Relaxed structures: La2YLuO6

In La2YLuO6, every Lu atom was replaced by Al or Sc. Each began in the structure of La2YLuO6, and the atoms and the lattice relaxed within its symmetry.

La2YLuO6 (P3m1), relaxed in PBE (VASP):
{"group": "P3m1", "cell": {"a": 3.798, "c": 12.059}, "sites": [["La", "1c", "2/3", "1/3", 0.3835], ["La", "1c", "2/3", "1/3", 0.8877], ["Lu", "1b", "1/3", "2/3", 0.1327], ["O", "1a", 0, 0, 0.0019], ["O", "1a", 0, 0, 0.4981], ["O", "1b", "1/3", "2/3", 0.3135], ["O", "1b", "1/3", "2/3", 0.8176], ["O", "1c", "2/3", "1/3", 0.1648], ["O", "1c", "2/3", "1/3", 0.6673], ["Y", "1b", "1/3", "2/3", 0.6328]]}

La2YLuO6 (P3m1), relaxed in SCAN (VASP):
{"group": "P3m1", "cell": {"a": 3.774, "c": 11.911}, "sites": [["La", "1c", "2/3", "1/3", 0.3828], ["La", "1c", "2/3", "1/3", 0.8884], ["Lu", "1b", "1/3", "2/3", 0.1321], ["O", "1a", 0, 0, 0.004], ["O", "1a", 0, 0, 0.4987], ["O", "1b", "1/3", "2/3", 0.3127], ["O", "1b", "1/3", "2/3", 0.818], ["O", "1c", "2/3", "1/3", 0.1644], ["O", "1c", "2/3", "1/3", 0.6672], ["Y", "1b", "1/3", "2/3", 0.6318]]}

La2YAlO6 (P3m1), unstable to distortion according to a learned potential, relaxed in PBE (VASP):
{"group": "P3m1", "cell": {"a": 3.731, "c": 11.882}, "sites": [["Al", "1b", "1/3", "2/3", 0.1442], ["La", "1c", "2/3", "1/3", 0.3803], ["La", "1c", "2/3", "1/3", 0.9097], ["O", "1a", 0, 0, 0.0114], ["O", "1a", 0, 0, 0.4852], ["O", "1b", "1/3", "2/3", 0.2953], ["O", "1b", "1/3", "2/3", 0.824], ["O", "1c", "2/3", "1/3", 0.151], ["O", "1c", "2/3", "1/3", 0.6601], ["Y", "1b", "1/3", "2/3", 0.6389]]}

La2YAlO6 (P3m1), unstable to distortion according to a learned potential, relaxed in SCAN (VASP):
{"group": "P3m1", "cell": {"a": 3.706, "c": 11.724}, "sites": [["Al", "1b", "1/3", "2/3", 0.1423], ["La", "1c", "2/3", "1/3", 0.3786], ["La", "1c", "2/3", "1/3", 0.9084], ["O", "1a", 0, 0, 0.0139], ["O", "1a", 0, 0, 0.4874], ["O", "1b", "1/3", "2/3", 0.2942], ["O", "1b", "1/3", "2/3", 0.8244], ["O", "1c", "2/3", "1/3", 0.151], ["O", "1c", "2/3", "1/3", 0.6625], ["Y", "1b", "1/3", "2/3", 0.6373]]}

La2YScO6 (P3m1), unstable to distortion according to a learned potential, relaxed in PBE (VASP):
{"group": "P3m1", "cell": {"a": 3.769, "c": 11.931}, "sites": [["La", "1c", "2/3", "1/3", 0.381], ["La", "1c", "2/3", "1/3", 0.8975], ["O", "1a", 0, 0, 0.0068], ["O", "1a", 0, 0, 0.4919], ["O", "1b", "1/3", "2/3", 0.3055], ["O", "1b", "1/3", "2/3", 0.8207], ["O", "1c", "2/3", "1/3", 0.1596], ["O", "1c", "2/3", "1/3", 0.6649], ["Sc", "1b", "1/3", "2/3", 0.137], ["Y", "1b", "1/3", "2/3", 0.6351]]}

La2YScO6 (P3m1), unstable to distortion according to a learned potential, relaxed in SCAN (VASP):
{"group": "P3m1", "cell": {"a": 3.746, "c": 11.798}, "sites": [["La", "1c", "2/3", "1/3", 0.3805], ["La", "1c", "2/3", "1/3", 0.8962], ["O", "1a", 0, 0, 0.0087], ["O", "1a", 0, 0, 0.494], ["O", "1b", "1/3", "2/3", 0.3061], ["O", "1b", "1/3", "2/3", 0.8205], ["O", "1c", "2/3", "1/3", 0.1599], ["O", "1c", "2/3", "1/3", 0.6655], ["Sc", "1b", "1/3", "2/3", 0.1355], ["Y", "1b", "1/3", "2/3", 0.6331]]}
